Relaxed structures: Ti2Ni

In Ti2Ni, one Ti atom in 16 (14-fold site) was replaced by La or Lu. All runs used one cell of 24 atoms, in which the atoms and the lattice relaxed.

La substituting for Ti (14-fold site) in Ti2Ni (Fd-3m), 1 in 16, relaxed in r2SCAN:
{"group": "Imm2", "cell": {"a": 8.016, "b": 8.05, "c": 11.361}, "sites": [["La", "2b", 0, 0.5, 0.9339], ["Ni", "4c", 0.1674, 0, 0.4104], ["Ni", "4c", 0.1775, 0.5, 0.3427], ["Ni", "4d", 0, 0.1774, 0.5854], ["Ni", "4d", 0, 0.3224, 0.1652], ["Ti", "2a", 0, 0, 0.1869], ["Ti", "2a", 0, 0, 0.8176], ["Ti", "2b", 0, 0.5, 0.5623], ["Ti", "4c", 0.2422, 0, 0.6342], ["Ti", "4d", 0, 0.251, 0.3743], ["Ti", "8e", 0.1933, 0.3062, 0.7416], ["Ti", "8e", 0.1936, 0.1808, 0.0021]]}

La substituting for Ti (14-fold site) in Ti2Ni (Fd-3m), 1 in 16, relaxed in PBEsol:
{"group": "Imm2", "cell": {"a": 7.976, "b": 7.978, "c": 11.244}, "sites": [["La", "2b", 0, 0.5, 0.934], ["Ni", "4c", 0.1663, 0, 0.4114], ["Ni", "4c", 0.1733, 0.5, 0.3401], ["Ni", "4d", 0, 0.1765, 0.5851], ["Ni", "4d", 0, 0.3276, 0.1669], ["Ti", "2a", 0, 0, 0.1866], ["Ti", "2a", 0, 0, 0.8174], ["Ti", "2b", 0, 0.5, 0.5619], ["Ti", "4c", 0.2414, 0, 0.6326], ["Ti", "4d", 0, 0.2506, 0.3744], ["Ti", "8e", 0.1941, 0.1803, 0.0026], ["Ti", "8e", 0.1947, 0.3058, 0.7422]]}

La substituting for Ti (14-fold site) in Ti2Ni (Fd-3m), 1 in 16, relaxed in r2SCAN+rVV10:
{"group": "Imm2", "cell": {"a": 7.994, "b": 8.022, "c": 11.33}, "sites": [["La", "2b", 0, 0.5, 0.9336], ["Ni", "4c", 0.1673, 0, 0.4107], ["Ni", "4c", 0.1771, 0.5, 0.3423], ["Ni", "4d", 0, 0.1769, 0.5851], ["Ni", "4d", 0, 0.3231, 0.1655], ["Ti", "2a", 0, 0, 0.187], ["Ti", "2a", 0, 0, 0.8177], ["Ti", "2b", 0, 0.5, 0.5622], ["Ti", "4c", 0.2424, 0, 0.6339], ["Ti", "4d", 0, 0.2511, 0.3743], ["Ti", "8e", 0.1931, 0.3063, 0.7418], ["Ti", "8e", 0.1933, 0.181, 0.0022]]}

Lu substituting for Ti (14-fold site) in Ti2Ni (Fd-3m), 1 in 16, relaxed in r2SCAN:
{"group": "Imm2", "cell": {"a": 8.0, "b": 8.053, "c": 11.239}, "sites": [["Lu", "2b", 0, 0.5, 0.5662], ["Ni", "4c", 0.1735, 0.5, 0.3398], ["Ni", "4c", 0.1851, 0, 0.4092], ["Ni", "4d", 0, 0.1665, 0.5937], ["Ni", "4d", 0, 0.3135, 0.1607], ["Ti", "2a", 0, 0, 0.1833], ["Ti", "2a", 0, 0, 0.8122], ["Ti", "2b", 0, 0.5, 0.9325], ["Ti", "4c", 0.2429, 0.5, 0.1247], ["Ti", "4d", 0, 0.2414, 0.3755], ["Ti", "8e", 0.1822, 0.1896, 0.9971], ["Ti", "8e", 0.1912, 0.3076, 0.7525]]}

Lu substituting for Ti (14-fold site) in Ti2Ni (Fd-3m), 1 in 16, relaxed in PBEsol:
{"group": "Imm2", "cell": {"a": 7.94, "b": 7.991, "c": 11.131}, "sites": [["Lu", "2b", 0, 0.5, 0.5671], ["Ni", "4c", 0.1709, 0.5, 0.3375], ["Ni", "4c", 0.1777, 0, 0.4112], ["Ni", "4d", 0, 0.1644, 0.5901], ["Ni", "4d", 0, 0.3222, 0.1626], ["Ti", "2a", 0, 0, 0.1837], ["Ti", "2a", 0, 0, 0.8123], ["Ti", "2b", 0, 0.5, 0.9343], ["Ti", "4c", 0.2452, 0.5, 0.1241], ["Ti", "4d", 0, 0.2441, 0.3739], ["Ti", "8e", 0.1825, 0.1911, 0.9974], ["Ti", "8e", 0.1923, 0.3064, 0.7536]]}

Lu substituting for Ti (14-fold site) in Ti2Ni (Fd-3m), 1 in 16, relaxed in r2SCAN+rVV10:
{"group": "Imm2", "cell": {"a": 7.978, "b": 8.031, "c": 11.201}, "sites": [["Lu", "2b", 0, 0.5, 0.4338], ["Ni", "4c", 0.1729, 0.5, 0.6606], ["Ni", "4c", 0.1836, 0, 0.5905], ["Ni", "4d", 0, 0.1663, 0.407], ["Ni", "4d", 0, 0.3154, 0.8389], ["Ti", "2a", 0, 0, 0.1876], ["Ti", "2a", 0, 0, 0.8166], ["Ti", "2b", 0, 0.5, 0.0672], ["Ti", "4c", 0.2434, 0.5, 0.8755], ["Ti", "4d", 0, 0.2419, 0.6248], ["Ti", "8e", 0.1824, 0.1898, 0.0027], ["Ti", "8e", 0.1912, 0.3076, 0.2474]]}
